Computed properties of CaPtGe (P63/mmc)

The starting structure is a calculated one from the Alexandria database (agm002260258).

Structure relaxed by r2SCAN in our DFT code. Relaxed separately: PBEsol (our DFT code).

Computing times, on virtual CPUs of a shared AMD EPYC server
Method | k-points | One run
r2SCAN (our DFT code) | 10×10×5 | 26 s on 1 CPU
PBEsol (our DFT code) | 10×10×5 | 24 s on 1 CPU
r2SCAN+SOC (our DFT code) | 10×10×5 | 55 s on 1 CPU
HSE06 (our DFT code) | 8×8×4 | 33 s on 4 CPUs
HISS+SOC (our DFT code) | 8×8×4 | 66 s on 16 CPUs
One run is the wall time to compute the 6-atom cell from scratch, at fixed geometry with those k-points, plus any analysis of its bands, orbitals and charges, which differs between methods.

The plasma energy is the unscreened one, from the bands' slopes on the Fermi surface, which was sampled on a fine grid of its own, and not on the k-mesh. It is not the plasmon's energy, which is shifted by transitions between bands. Among metals that have been measured, Drude fits to optical data mostly come within 10% of such values for simple and noble metals. They are up to about 40% lower for transition metals and their compounds, and lower still for strongly correlated ones. The mean over directions is a root mean square. Spin-orbit coupling can matter with Pt: in tests on metals with 5d elements, it lowered the plasma energy by 5% typically and 17% at most. The product ρλ of resistivity and mean free path follows from the Fermi surface alone, which was sampled on a fine grid of its own, and not on the k-mesh. It assumes one mean free path λ for all electrons, and gives neither ρ nor λ by itself. The smaller it is, the less resistivity a thin film's or wire's surfaces add. As a guide to real films it is rough: among metals that have been measured, fits to resistivity against thickness match it for some, and are larger for most, at times tenfold. The mean over directions is a harmonic one. Spin-orbit coupling can matter with Pt: in tests on W and Pt, it raised ρλ by 10 to 25%.

The crystal is hexagonal (P63/mmc). Its primitive cell in extended XYZ format, in Å:
6
Lattice="4.259 0 0 -2.1295 3.6884 0 0 0 8.1186" pbc="T T T"
Ca 0 0 0
Ca 0 0 4.059
Ge 0 2.459 6.089
Ge 2.129 1.229 2.03
Pt 0 2.459 2.03
Pt 2.129 1.229 6.089

Property | r2SCAN | PBEsol
Formation energy (eV/atom) | −0.930 | −0.856
Volume per atom (Å³) | 21.26 | 20.41
Drude plasma energy (mean over directions), in eV | 5.68 | 5.57
Resistivity times mean free path, ρλ (mean over directions), in 10⁻¹⁶ Ω m² | 11.6 | 11.9

It has no band gap in r2SCAN, and the states at the Fermi level are mainly Ge p and Pt d. It has none in HSE06 or HISS+SOC either. GAM in the program VASP disagrees on the formation energy, giving −0.535 eV/atom.

At 0 K, PBEsol finds an imaginary vibration in a supercell of 192 atoms, which may only come from too few k-points.